Relaxed structures from a DFT study of P on W's site in WSe2 (P63/mmc)

They can include metastable forms and reference structures, such as a clean host or a free molecule. Learned potentials proposed many of the starting structures, and made any amorphous part.

A periodic cell (PSe36W17, charge +1), relaxed in r2SCAN+rVV10:
54
Lattice="9.9001 0 0 4.95 8.5737 0 0 0 13.1509" pbc="T T T"
Se 8.303 6.708 1.541
Se 1.716 0.874 1.607
Se 4.97 0.951 1.604
Se 3.331 3.824 1.592
Se 9.835 3.909 1.615
Se 11.524 6.65 1.591
Se 4.956 6.687 1.632
Se 6.635 3.775 1.672
Se 8.264 0.916 1.753
P 10.57 2.302 3.228
W 3.341 1.93 3.271
W 4.97 4.767 3.288
W 11.589 4.784 3.276
W 8.227 4.901 3.281
W 6.696 7.531 3.274
W 9.889 7.62 3.29
W 13.121 7.57 3.259
W 6.521 1.846 3.362
Se 1.649 0.863 4.895
Se 8.158 0.931 4.95
Se 6.63 3.815 4.949
Se 9.854 3.879 4.909
Se 4.948 6.698 4.916
Se 4.883 0.941 4.997
Se 3.315 3.825 4.962
Se 8.295 6.701 5.022
Se 11.539 6.665 4.979
Se 3.298 1.905 8.203
Se 6.601 1.9 8.197
Se 9.897 1.903 8.2
Se 4.95 4.763 8.205
Se 8.253 4.761 8.203
Se 11.548 4.759 8.202
Se 6.597 7.621 8.206
Se 9.901 7.622 8.209
Se 13.201 7.622 8.201
W 1.652 0.96 9.864
W 4.956 0.962 9.863
W 8.252 0.955 9.862
W 3.303 3.814 9.864
W 6.606 3.81 9.861
W 9.905 3.812 9.865
W 4.952 6.676 9.868
W 8.253 6.671 9.864
W 11.559 6.672 9.864
Se 3.297 1.905 11.525
Se 6.604 1.903 11.527
Se 9.895 1.903 11.527
Se 4.951 4.762 11.523
Se 8.248 4.76 11.522
Se 11.55 4.762 11.524
Se 6.6 7.624 11.524
Se 9.901 7.622 11.519
Se 13.196 7.625 11.53

A periodic cell (PSe36W17, charge +1, atomic moments summing to 1.6 μB), relaxed in r2SCAN+rVV10:
54
Lattice="9.9001 0 0 4.95 8.5737 0 0 0 13.1509" pbc="T T T"
Se 1.753 0.848 1.556
Se 4.997 0.95 1.614
Se 3.326 3.826 1.596
Se 9.855 3.958 1.559
Se 8.309 6.708 1.569
Se 11.565 6.711 1.621
Se 6.607 3.779 1.662
Se 4.926 6.685 1.66
Se 8.418 1.047 2.052
P 10.595 2.306 3.123
W 3.352 1.914 3.269
W 4.958 4.762 3.299
W 11.578 4.795 3.268
W 8.214 4.857 3.268
W 6.661 7.541 3.265
W 9.898 7.626 3.306
W 6.504 1.89 3.386
W 13.141 7.542 3.383
Se 1.608 0.888 4.848
Se 9.819 3.803 4.85
Se 4.878 0.937 5.029
Se 3.295 3.811 4.955
Se 6.613 3.837 4.967
Se 11.498 6.618 5.019
Se 4.978 6.662 4.965
Se 8.274 6.688 4.988
Se 8.123 0.878 5.055
Se 3.294 1.904 8.19
Se 6.602 1.9 8.186
Se 9.898 1.904 8.19
Se 4.948 4.762 8.191
Se 8.251 4.761 8.193
Se 11.546 4.758 8.19
Se 6.597 7.622 8.194
Se 9.896 7.619 8.193
Se 13.198 7.624 8.185
W 4.958 0.96 9.844
W 8.253 0.956 9.845
W 3.304 3.814 9.847
W 6.607 3.812 9.845
W 4.954 6.676 9.848
W 11.559 6.675 9.844
W 1.653 0.961 9.851
W 9.907 3.812 9.852
W 8.253 6.673 9.85
Se 3.3 1.904 11.507
Se 6.601 1.901 11.509
Se 9.893 1.901 11.51
Se 4.949 4.761 11.505
Se 8.245 4.759 11.507
Se 11.551 4.763 11.506
Se 6.596 7.62 11.508
Se 9.902 7.622 11.503
Se 13.197 7.623 11.508

A periodic cell (PSe36W17, charge -1), relaxed in r2SCAN+rVV10:
54
Lattice="9.9001 0 0 4.95 8.5737 0 0 0 13.1509" pbc="T T T"
Se 1.734 0.843 1.523
Se 9.845 3.946 1.524
Se 4.998 0.945 1.593
Se 3.298 3.81 1.579
Se 6.59 3.77 1.64
Se 4.908 6.677 1.64
Se 8.287 6.693 1.561
Se 11.567 6.715 1.604
Se 8.427 1.055 2.032
P 10.568 2.29 3.09
W 3.337 1.874 3.239
W 8.213 4.832 3.239
W 11.537 4.802 3.24
W 6.64 7.55 3.237
W 4.936 4.75 3.273
W 9.894 7.621 3.284
W 6.525 1.881 3.361
W 13.147 7.568 3.366
Se 1.58 0.884 4.811
Se 9.805 3.782 4.817
Se 3.267 3.792 4.919
Se 6.595 3.827 4.934
Se 4.963 6.65 4.936
Se 8.26 6.676 4.947
Se 4.891 0.935 4.997
Se 11.502 6.624 4.989
Se 8.08 0.85 5.135
Se 3.283 1.896 8.179
Se 6.586 1.899 8.176
Se 9.888 1.897 8.177
Se 4.938 4.755 8.181
Se 8.238 4.753 8.182
Se 11.534 4.751 8.179
Se 6.586 7.613 8.183
Se 9.886 7.613 8.182
Se 13.189 7.611 8.175
W 1.64 0.949 9.846
W 8.239 0.947 9.836
W 4.943 0.952 9.843
W 3.291 3.806 9.842
W 6.59 3.803 9.847
W 9.891 3.804 9.846
W 4.938 6.665 9.847
W 8.241 6.664 9.847
W 11.546 6.665 9.841
Se 3.288 1.897 11.506
Se 6.592 1.892 11.511
Se 9.882 1.894 11.508
Se 4.937 4.754 11.509
Se 8.236 4.753 11.507
Se 11.539 4.756 11.505
Se 6.585 7.612 11.508
Se 9.892 7.615 11.504
Se 13.185 7.619 11.51

A periodic cell (PSe36W17, charge -3), relaxed in r2SCAN+rVV10:
54
Lattice="9.9001 0 0 4.95 8.5737 0 0 0 13.1509" pbc="T T T"
Se 4.974 0.931 1.547
Se 1.766 0.941 1.59
Se 8.155 0.928 1.59
Se 6.593 3.826 1.634
Se 9.892 3.832 1.65
Se 4.956 6.677 1.636
Se 8.262 6.666 1.639
Se 11.541 6.685 1.596
Se 3.265 3.803 1.653
P 9.896 1.201 3.29
W 3.42 1.851 3.29
W 6.49 1.898 3.284
W 4.927 4.762 3.286
W 8.248 4.771 3.282
W 11.513 4.824 3.285
W 6.634 7.633 3.288
W 9.914 7.648 3.287
W 13.148 7.587 3.292
Se 3.266 3.804 4.922
Se 6.597 3.826 4.932
Se 9.89 3.812 4.905
Se 4.959 6.674 4.945
Se 8.262 6.661 4.933
Se 1.766 0.937 4.984
Se 4.981 0.926 5.028
Se 8.157 0.93 4.987
Se 11.539 6.679 4.98
Se 3.3 1.902 8.197
Se 6.597 1.9 8.199
Se 9.899 1.908 8.199
Se 4.945 4.764 8.191
Se 8.251 4.758 8.189
Se 11.543 4.759 8.195
Se 6.595 7.612 8.198
Se 9.898 7.623 8.201
Se 13.198 7.624 8.194
W 1.656 0.954 9.863
W 4.95 0.961 9.87
W 8.258 0.955 9.864
W 3.305 3.813 9.864
W 6.601 3.817 9.859
W 9.899 3.818 9.868
W 4.947 6.667 9.864
W 8.253 6.662 9.865
W 11.558 6.671 9.864
Se 3.294 1.902 11.536
Se 6.604 1.903 11.533
Se 9.9 1.903 11.532
Se 4.951 4.761 11.535
Se 8.242 4.755 11.538
Se 11.545 4.76 11.534
Se 6.595 7.614 11.528
Se 9.898 7.616 11.529
Se 13.199 7.62 11.532

A periodic cell (PSe36W17, charge -2, atomic moments summing to 0.8 μB), relaxed in r2SCAN+rVV10:
54
Lattice="9.9001 0 0 4.95 8.5737 0 0 0 13.1509" pbc="T T T"
Se 1.709 0.87 1.588
Se 4.959 0.944 1.58
Se 3.289 3.805 1.611
Se 6.604 3.791 1.645
Se 9.854 3.914 1.585
Se 4.936 6.671 1.645
Se 8.279 6.694 1.583
Se 11.546 6.684 1.595
Se 8.267 0.959 1.726
P 10.497 2.256 3.234
W 3.34 1.87 3.27
W 6.534 1.866 3.295
W 4.935 4.747 3.279
W 8.228 4.841 3.271
W 11.532 4.802 3.271
W 6.649 7.559 3.273
W 9.897 7.627 3.28
W 13.147 7.578 3.3
Se 1.681 0.88 4.924
Se 3.281 3.801 4.935
Se 6.607 3.803 4.916
Se 9.846 3.878 4.932
Se 4.948 6.665 4.922
Se 4.939 0.941 4.982
Se 8.198 0.915 4.956
Se 8.276 6.689 4.965
Se 11.531 6.664 4.971
Se 3.293 1.9 8.176
Se 6.598 1.896 8.167
Se 9.892 1.9 8.174
Se 4.945 4.759 8.178
Se 8.243 4.756 8.178
Se 11.542 4.757 8.176
Se 6.59 7.616 8.178
Se 9.894 7.619 8.178
Se 13.192 7.623 8.164
W 1.649 0.954 9.84
W 4.954 0.958 9.841
W 8.247 0.951 9.838
W 3.299 3.81 9.84
W 6.599 3.803 9.84
W 9.899 3.811 9.842
W 4.942 6.673 9.841
W 8.248 6.669 9.84
W 11.555 6.671 9.838
Se 3.293 1.9 11.504
Se 6.599 1.894 11.513
Se 9.891 1.899 11.505
Se 4.944 4.758 11.503
Se 8.242 4.757 11.502
Se 11.545 4.759 11.503
Se 6.591 7.617 11.504
Se 9.896 7.616 11.501
Se 13.191 7.623 11.51

A periodic cell (PSe36W17, atomic moments summing to 0.9 μB), relaxed in r2SCAN+rVV10:
54
Lattice="9.9001 0 0 4.95 8.5737 0 0 0 13.1509" pbc="T T T"
Se 1.764 0.851 1.524
Se 9.866 3.969 1.528
Se 8.316 6.712 1.543
Se 5.013 0.955 1.609
Se 3.333 3.832 1.575
Se 11.581 6.726 1.616
Se 6.616 3.776 1.658
Se 4.924 6.695 1.656
Se 8.44 1.061 2.046
P 10.575 2.298 3.066
W 3.356 1.915 3.241
W 11.581 4.802 3.242
W 8.222 4.871 3.247
W 6.674 7.54 3.243
W 4.96 4.764 3.286
W 9.899 7.625 3.293
W 6.525 1.886 3.382
W 13.151 7.563 3.382
Se 1.599 0.896 4.808
Se 9.823 3.793 4.812
Se 3.293 3.809 4.931
Se 4.886 0.941 5.008
Se 6.623 3.842 4.95
Se 11.505 6.62 5.002
Se 4.988 6.668 4.951
Se 8.281 6.692 4.978
Se 8.09 0.858 5.122
Se 3.302 1.909 8.204
Se 6.603 1.91 8.198
Se 9.905 1.908 8.201
Se 4.955 4.766 8.206
Se 8.257 4.765 8.207
Se 11.553 4.762 8.205
Se 6.604 7.625 8.208
Se 9.903 7.625 8.206
Se 13.206 7.622 8.198
W 1.66 0.964 9.867
W 4.963 0.966 9.863
W 8.26 0.96 9.856
W 3.311 3.819 9.865
W 6.61 3.816 9.866
W 9.911 3.816 9.867
W 4.959 6.677 9.867
W 8.262 6.677 9.868
W 11.564 6.677 9.862
Se 3.306 1.908 11.524
Se 6.609 1.904 11.525
Se 9.899 1.904 11.524
Se 4.956 4.766 11.526
Se 8.254 4.763 11.524
Se 11.556 4.767 11.523
Se 6.603 7.625 11.525
Se 9.909 7.626 11.521
Se 13.203 7.63 11.524

A periodic cell (PSe36W17, charge -1), relaxed in r2SCAN+rVV10:
54
Lattice="9.9001 0 0 4.95 8.5737 0 0 0 13.1509" pbc="T T T"
Se 4.883 0.907 1.573
Se 8.158 0.894 1.643
Se 3.232 3.771 1.618
Se 6.55 3.768 1.639
Se 4.891 6.634 1.638
Se 11.479 6.63 1.585
Se 8.227 6.658 1.588
Se 1.621 0.832 1.652
Se 9.78 3.851 1.652
W 3.287 1.843 3.284
W 6.48 1.825 3.262
P 10.485 2.242 3.31
W 4.885 4.716 3.28
W 8.169 4.81 3.286
W 11.487 4.77 3.288
W 6.597 7.52 3.285
W 13.087 7.547 3.267
W 9.842 7.589 3.277
Se 8.219 0.925 4.808
Se 1.653 0.824 4.94
Se 6.551 3.756 4.911
Se 9.787 3.87 4.944
Se 4.883 6.637 4.917
Se 4.899 0.908 4.975
Se 3.237 3.773 4.95
Se 11.49 6.643 4.968
Se 8.232 6.659 4.977
Se 3.286 1.898 8.185
Se 6.59 1.893 8.179
Se 9.883 1.896 8.185
Se 4.938 4.756 8.187
Se 8.237 4.754 8.185
Se 11.536 4.755 8.185
Se 6.584 7.615 8.187
Se 9.888 7.616 8.188
Se 13.184 7.619 8.178
W 8.239 0.949 9.848
W 1.642 0.952 9.847
W 4.945 0.956 9.848
W 3.291 3.808 9.847
W 6.594 3.802 9.846
W 9.892 3.809 9.847
W 4.938 6.671 9.846
W 8.241 6.667 9.846
W 11.548 6.667 9.846
Se 3.284 1.898 11.509
Se 6.589 1.894 11.517
Se 9.884 1.897 11.51
Se 4.938 4.756 11.506
Se 8.236 4.755 11.507
Se 11.536 4.755 11.509
Se 6.585 7.616 11.508
Se 9.888 7.614 11.506
Se 13.185 7.617 11.516

A periodic cell (PSe76W37, charge +1, atomic moments summing to 1.7 μB), relaxed in r2SCAN+rVV10:
114
Lattice="-11.5501 -8.5737 0 -13.2001 5.7158 0 -6.6001 0 -13.1509" pbc="T T T"
Se -16.376 -7.72 -11.617
Se -14.798 -4.734 -11.586
Se -18.176 -4.598 -11.616
Se -19.809 -1.819 -11.555
Se -16.433 3.766 -11.558
Se -24.723 -4.767 -11.508
Se -21.445 -4.8 -11.469
Se -26.347 -1.907 -11.55
Se -23.083 -1.9 -11.517
Se -16.471 -1.861 -11.548
Se -13.176 -1.888 -11.507
Se -9.905 -1.883 -11.486
Se -14.825 0.95 -11.516
Se -11.534 0.94 -11.489
Se -24.73 0.959 -11.519
Se -21.454 0.979 -11.51
Se -18.145 0.975 -11.521
Se -19.832 3.835 -11.468
Se -8.087 1.05 -11.109
P -17.443 -6.257 -10.076
W -14.785 -6.639 -9.91
W -26.387 -3.809 -9.864
W -16.441 -3.768 -9.909
W -13.188 -3.809 -9.863
W -19.825 -3.691 -9.881
W -24.738 -0.952 -9.858
W -18.136 -0.939 -9.867
W -14.844 -0.948 -9.851
W -16.478 1.903 -9.856
W -18.059 4.686 -9.883
W -23.089 -3.797 -9.84
W -11.55 -0.95 -9.81
W -21.445 -0.925 -9.849
W -23.108 1.907 -9.834
W -19.796 1.908 -9.84
W -13.196 1.9 -9.834
W -8.324 -1.009 -9.74
W -9.987 1.874 -9.745
Se -16.547 -7.662 -8.326
Se -18.211 -4.78 -8.326
Se -14.844 -4.763 -8.206
Se -11.559 -4.774 -8.184
Se -21.435 -4.732 -8.177
Se -26.403 -1.897 -8.202
Se -23.093 -1.888 -8.182
Se -16.496 -1.917 -8.199
Se -13.215 -1.921 -8.177
Se -19.787 -1.848 -8.178
Se -14.852 0.945 -8.179
Se -21.448 0.962 -8.173
Se -18.132 0.955 -8.19
Se -19.765 3.809 -8.178
Se -16.45 3.793 -8.177
Se -13.194 3.825 -8.185
Se -9.961 -1.962 -8.109
Se -11.626 0.932 -8.106
Se -8.388 0.871 -8.055
Se -18.149 -6.67 -4.942
Se -14.853 -6.67 -4.944
Se -11.549 -6.668 -4.944
Se -23.101 -3.811 -4.942
Se -19.797 -3.812 -4.945
Se -16.501 -3.814 -4.944
Se -13.201 -3.811 -4.941
Se -9.9 -3.813 -4.944
Se -21.449 -0.953 -4.946
Se -18.148 -0.952 -4.945
Se -14.85 -0.953 -4.942
Se -11.553 -0.953 -4.94
Se -8.25 -0.953 -4.945
Se -4.947 -0.95 -4.943
Se -19.798 1.906 -4.946
Se -16.499 1.908 -4.942
Se -13.203 1.908 -4.939
Se -9.901 1.904 -4.943
Se -14.85 4.764 -4.942
W -13.2 -7.62 -3.282
W -21.448 -4.763 -3.281
W -18.148 -4.765 -3.279
W -14.851 -4.766 -3.279
W -11.549 -4.764 -3.28
W -8.247 -4.763 -3.284
W -23.099 -1.904 -3.281
W -19.797 -1.905 -3.283
W -16.5 -1.907 -3.281
W -13.201 -1.905 -3.279
W -9.898 -1.905 -3.282
W -6.598 -1.905 -3.283
W -18.148 0.954 -3.282
W -14.851 0.954 -3.278
W -11.551 0.954 -3.28
W -8.25 0.951 -3.282
W -4.949 0.954 -3.277
W -16.498 3.813 -3.278
W -13.202 3.813 -3.277
Se -14.846 -6.671 -1.613
Se -11.551 -6.669 -1.617
Se -23.099 -3.809 -1.618
Se -19.798 -3.81 -1.619
Se -16.499 -3.812 -1.616
Se -13.201 -3.812 -1.618
Se -9.896 -3.81 -1.621
Se -6.598 -3.809 -1.621
Se -21.447 -0.951 -1.622
Se -18.148 -0.952 -1.619
Se -14.852 -0.953 -1.617
Se -11.548 -0.952 -1.618
Se -8.249 -0.954 -1.619
Se -4.95 -0.953 -1.616
Se -16.5 1.907 -1.616
Se -13.201 1.906 -1.614
Se -9.9 1.905 -1.618
Se -6.601 1.904 -1.615
Se -14.85 4.77 -1.612

A periodic cell (PSe76W37, atomic moments summing to 0.8 μB), relaxed in r2SCAN+rVV10:
114
Lattice="-11.5501 -8.5737 0 -13.2001 5.7158 0 -6.6001 0 -13.1509" pbc="T T T"
Se -16.395 -7.722 -11.626
Se -14.81 -4.742 -11.592
Se -18.178 -4.587 -11.624
Se -26.355 -1.91 -11.561
Se -16.473 -1.852 -11.565
Se -19.809 -1.819 -11.569
Se -16.432 3.768 -11.575
Se -24.715 -4.767 -11.526
Se -21.428 -4.813 -11.469
Se -23.083 -1.908 -11.527
Se -13.179 -1.897 -11.526
Se -9.915 -1.9 -11.507
Se -14.817 0.948 -11.541
Se -11.518 0.943 -11.503
Se -24.738 0.951 -11.535
Se -21.461 0.977 -11.524
Se -18.138 0.976 -11.539
Se -19.832 3.825 -11.516
Se -8.075 1.017 -11.153
P -17.479 -6.25 -10.085
W -14.802 -6.655 -9.923
W -26.384 -3.812 -9.882
W -23.084 -3.806 -9.851
W -16.448 -3.752 -9.921
W -13.193 -3.814 -9.879
W -19.821 -3.679 -9.889
W -24.741 -0.956 -9.87
W -21.445 -0.926 -9.864
W -18.138 -0.934 -9.883
W -14.84 -0.946 -9.871
W -23.117 1.905 -9.853
W -19.794 1.916 -9.869
W -16.464 1.9 -9.88
W -13.197 1.898 -9.857
W -18.079 4.686 -9.911
W -11.558 -0.953 -9.832
W -8.296 -1.01 -9.801
W -9.96 1.854 -9.742
Se -16.589 -7.675 -8.359
Se -18.193 -4.746 -8.332
Se -14.855 -4.77 -8.225
Se -11.563 -4.776 -8.199
Se -21.423 -4.738 -8.187
Se -26.414 -1.903 -8.218
Se -23.094 -1.893 -8.197
Se -16.494 -1.901 -8.214
Se -13.216 -1.925 -8.195
Se -19.788 -1.839 -8.189
Se -14.848 0.946 -8.198
Se -21.447 0.969 -8.197
Se -18.13 0.964 -8.216
Se -19.773 3.811 -8.21
Se -16.457 3.792 -8.208
Se -13.193 3.818 -8.202
Se -9.94 -1.94 -8.145
Se -11.629 0.927 -8.134
Se -8.402 0.878 -8.044
Se -18.149 -6.67 -4.957
Se -14.853 -6.671 -4.957
Se -11.55 -6.669 -4.956
Se -23.101 -3.812 -4.953
Se -19.797 -3.813 -4.957
Se -16.501 -3.814 -4.957
Se -13.201 -3.811 -4.954
Se -9.9 -3.811 -4.956
Se -21.45 -0.954 -4.957
Se -18.148 -0.953 -4.957
Se -14.85 -0.952 -4.954
Se -11.551 -0.952 -4.954
Se -8.248 -0.954 -4.958
Se -4.948 -0.949 -4.956
Se -19.797 1.907 -4.958
Se -16.498 1.908 -4.954
Se -13.202 1.909 -4.951
Se -9.903 1.906 -4.957
Se -14.85 4.764 -4.953
W -13.201 -7.62 -3.292
W -21.45 -4.763 -3.291
W -18.149 -4.765 -3.291
W -14.851 -4.767 -3.292
W -11.55 -4.764 -3.291
W -8.247 -4.763 -3.295
W -23.1 -1.905 -3.291
W -19.798 -1.906 -3.295
W -16.499 -1.908 -3.293
W -13.201 -1.905 -3.29
W -9.898 -1.905 -3.294
W -6.598 -1.905 -3.292
W -18.148 0.953 -3.293
W -14.851 0.953 -3.289
W -11.551 0.954 -3.29
W -8.251 0.952 -3.296
W -4.949 0.953 -3.289
W -16.499 3.813 -3.289
W -13.203 3.813 -3.287
Se -14.847 -6.67 -1.623
Se -11.551 -6.669 -1.627
Se -23.099 -3.81 -1.627
Se -19.798 -3.81 -1.63
Se -16.499 -3.813 -1.627
Se -13.202 -3.812 -1.628
Se -9.896 -3.81 -1.632
Se -6.597 -3.81 -1.631
Se -21.447 -0.951 -1.632
Se -18.149 -0.953 -1.631
Se -14.852 -0.953 -1.628
Se -11.549 -0.953 -1.629
Se -8.248 -0.952 -1.63
Se -4.95 -0.952 -1.626
Se -16.501 1.907 -1.626
Se -13.201 1.906 -1.625
Se -9.899 1.904 -1.629
Se -6.602 1.904 -1.627
Se -14.852 4.769 -1.621

A periodic cell (PSe76W37, charge -1), relaxed in r2SCAN+rVV10:
114
Lattice="-11.5501 -8.5737 0 -13.2001 5.7158 0 -6.6001 0 -13.1509" pbc="T T T"
Se -16.385 -7.738 -11.607
Se -14.831 -4.752 -11.575
Se -18.196 -4.606 -11.605
Se -26.351 -1.919 -11.563
Se -16.487 -1.861 -11.559
Se -19.82 -1.822 -11.558
Se -16.436 3.761 -11.567
Se -24.725 -4.776 -11.522
Se -21.449 -4.809 -11.498
Se -23.088 -1.903 -11.527
Se -13.194 -1.902 -11.525
Se -9.911 -1.888 -11.494
Se -14.832 0.939 -11.536
Se -11.539 0.94 -11.494
Se -24.751 0.952 -11.535
Se -21.466 0.986 -11.525
Se -18.152 0.978 -11.531
Se -19.84 3.839 -11.499
Se -8.08 1.052 -11.136
P -17.462 -6.277 -10.051
W -14.786 -6.68 -9.912
W -26.383 -3.815 -9.877
W -23.086 -3.809 -9.86
W -16.48 -3.753 -9.912
W -13.203 -3.816 -9.877
W -19.842 -3.708 -9.895
W -24.748 -0.958 -9.871
W -14.851 -0.954 -9.866
W -21.455 -0.913 -9.866
W -18.145 -0.932 -9.879
W -23.128 1.905 -9.855
W -19.805 1.924 -9.861
W -16.474 1.895 -9.872
W -13.212 1.887 -9.855
W -18.076 4.671 -9.897
W -11.571 -0.962 -9.829
W -8.297 -0.989 -9.773
W -9.952 1.882 -9.774
Se -16.54 -7.684 -8.337
Se -18.226 -4.774 -8.338
Se -14.866 -4.775 -8.228
Se -11.571 -4.777 -8.202
Se -21.439 -4.742 -8.196
Se -26.399 -1.912 -8.206
Se -23.098 -1.895 -8.203
Se -16.509 -1.905 -8.208
Se -13.225 -1.928 -8.191
Se -9.953 -1.944 -8.151
Se -19.802 -1.848 -8.202
Se -14.853 0.938 -8.193
Se -21.46 0.975 -8.196
Se -18.144 0.962 -8.211
Se -19.775 3.812 -8.197
Se -16.451 3.784 -8.197
Se -13.191 3.812 -8.205
Se -11.609 0.933 -8.15
Se -8.402 0.863 -8.021
Se -18.15 -6.67 -4.956
Se -14.853 -6.67 -4.955
Se -11.549 -6.668 -4.953
Se -23.101 -3.812 -4.951
Se -19.799 -3.812 -4.956
Se -16.502 -3.814 -4.956
Se -13.201 -3.811 -4.952
Se -9.9 -3.811 -4.953
Se -21.45 -0.953 -4.955
Se -18.149 -0.952 -4.955
Se -14.849 -0.952 -4.953
Se -11.551 -0.952 -4.953
Se -8.249 -0.955 -4.959
Se -4.948 -0.95 -4.954
Se -19.799 1.907 -4.955
Se -16.499 1.908 -4.952
Se -9.902 1.908 -4.957
Se -14.85 4.764 -4.951
Se -13.202 1.909 -4.95
W -13.2 -7.62 -3.289
W -21.45 -4.763 -3.287
W -18.149 -4.765 -3.289
W -14.851 -4.766 -3.289
W -11.55 -4.763 -3.288
W -8.248 -4.763 -3.292
W -23.1 -1.905 -3.288
W -19.799 -1.906 -3.292
W -16.5 -1.907 -3.291
W -13.201 -1.905 -3.288
W -9.898 -1.904 -3.292
W -6.599 -1.905 -3.289
W -18.148 0.954 -3.291
W -14.851 0.954 -3.287
W -11.55 0.955 -3.289
W -8.251 0.951 -3.296
W -4.949 0.954 -3.286
W -16.499 3.814 -3.286
W -13.202 3.813 -3.285
Se -14.847 -6.67 -1.62
Se -11.551 -6.669 -1.623
Se -23.1 -3.81 -1.623
Se -19.798 -3.81 -1.627
Se -16.5 -3.812 -1.625
Se -13.202 -3.811 -1.625
Se -9.898 -3.81 -1.628
Se -6.598 -3.81 -1.627
Se -21.448 -0.951 -1.629
Se -18.148 -0.953 -1.628
Se -14.852 -0.953 -1.626
Se -11.548 -0.952 -1.627
Se -8.249 -0.952 -1.627
Se -4.95 -0.951 -1.623
Se -16.5 1.907 -1.624
Se -13.2 1.906 -1.623
Se -9.898 1.904 -1.627
Se -6.602 1.903 -1.626
Se -14.851 4.77 -1.618

A periodic cell (PSe76W37, charge -2, atomic moments summing to 0.8 μB), relaxed in r2SCAN+rVV10:
114
Lattice="-11.5501 -8.5737 0 -13.2001 5.7158 0 -6.6001 0 -13.1509" pbc="T T T"
Se -16.416 -7.707 -11.543
Se -24.726 -4.772 -11.515
Se -21.435 -4.789 -11.496
Se -14.855 -4.769 -11.526
Se -18.186 -4.648 -11.544
Se -26.362 -1.919 -11.528
Se -23.081 -1.905 -11.517
Se -16.494 -1.872 -11.526
Se -13.212 -1.917 -11.519
Se -9.932 -1.918 -11.521
Se -19.806 -1.837 -11.536
Se -24.761 0.942 -11.52
Se -14.846 0.946 -11.526
Se -11.575 0.933 -11.52
Se -21.461 0.979 -11.516
Se -18.151 0.979 -11.518
Se -19.816 3.837 -11.497
Se -16.446 3.779 -11.542
Se -8.262 0.945 -11.434
W -14.794 -6.693 -9.86
P -17.52 -6.307 -9.892
W -26.376 -3.821 -9.856
W -23.081 -3.813 -9.854
W -16.494 -3.755 -9.861
W -13.208 -3.821 -9.856
W -19.831 -3.71 -9.858
W -24.734 -0.962 -9.855
W -21.446 -0.919 -9.854
W -18.145 -0.922 -9.857
W -14.849 -0.943 -9.855
W -23.13 1.901 -9.853
W -19.805 1.927 -9.854
W -16.477 1.904 -9.855
W -13.214 1.888 -9.853
W -18.076 4.683 -9.859
W -11.574 -0.968 -9.849
W -8.308 -0.981 -9.84
W -9.95 1.867 -9.84
Se -16.439 -7.697 -8.2
Se -21.433 -4.778 -8.208
Se -14.86 -4.772 -8.193
Se -11.564 -4.776 -8.189
Se -18.188 -4.675 -8.199
Se -26.369 -1.918 -8.186
Se -23.082 -1.904 -8.191
Se -16.498 -1.879 -8.189
Se -13.217 -1.92 -8.188
Se -9.938 -1.927 -8.177
Se -19.802 -1.841 -8.177
Se -14.849 0.946 -8.183
Se -11.586 0.932 -8.177
Se -8.31 0.917 -8.192
Se -21.46 0.978 -8.191
Se -18.149 0.976 -8.193
Se -19.805 3.833 -8.207
Se -16.448 3.783 -8.171
Se -13.178 3.803 -8.193
Se -18.149 -6.67 -4.953
Se -19.801 -3.811 -4.951
Se -8.25 -0.951 -4.957
Se -9.899 1.905 -4.957
Se -14.85 -6.669 -4.947
Se -11.551 -6.669 -4.944
Se -23.101 -3.811 -4.947
Se -16.5 -3.813 -4.949
Se -13.201 -3.812 -4.945
Se -9.901 -3.812 -4.948
Se -21.452 -0.953 -4.948
Se -18.149 -0.952 -4.948
Se -14.849 -0.952 -4.947
Se -11.551 -0.953 -4.949
Se -4.949 -0.95 -4.949
Se -19.8 1.906 -4.95
Se -16.5 1.907 -4.946
Se -13.201 1.908 -4.947
Se -14.85 4.766 -4.945
W -13.202 -7.621 -3.278
W -21.451 -4.764 -3.284
W -18.15 -4.763 -3.286
W -14.851 -4.765 -3.281
W -11.55 -4.764 -3.28
W -8.25 -4.763 -3.285
W -23.1 -1.906 -3.281
W -19.801 -1.905 -3.285
W -16.5 -1.907 -3.284
W -13.2 -1.906 -3.281
W -9.898 -1.904 -3.287
W -6.6 -1.904 -3.286
W -18.15 0.954 -3.284
W -14.849 0.954 -3.282
W -11.549 0.955 -3.286
W -8.251 0.951 -3.291
W -4.949 0.954 -3.283
W -16.499 3.813 -3.281
W -13.201 3.812 -3.281
Se -14.85 -6.67 -1.611
Se -11.55 -6.669 -1.613
Se -23.1 -3.811 -1.616
Se -19.8 -3.811 -1.62
Se -16.501 -3.812 -1.617
Se -13.201 -3.811 -1.615
Se -9.899 -3.809 -1.619
Se -6.6 -3.809 -1.62
Se -21.449 -0.952 -1.619
Se -18.149 -0.953 -1.621
Se -14.851 -0.952 -1.619
Se -11.548 -0.951 -1.621
Se -8.249 -0.951 -1.622
Se -4.951 -0.952 -1.618
Se -16.499 1.907 -1.618
Se -13.198 1.906 -1.617
Se -9.898 1.904 -1.622
Se -6.602 1.905 -1.622
Se -14.851 4.766 -1.61
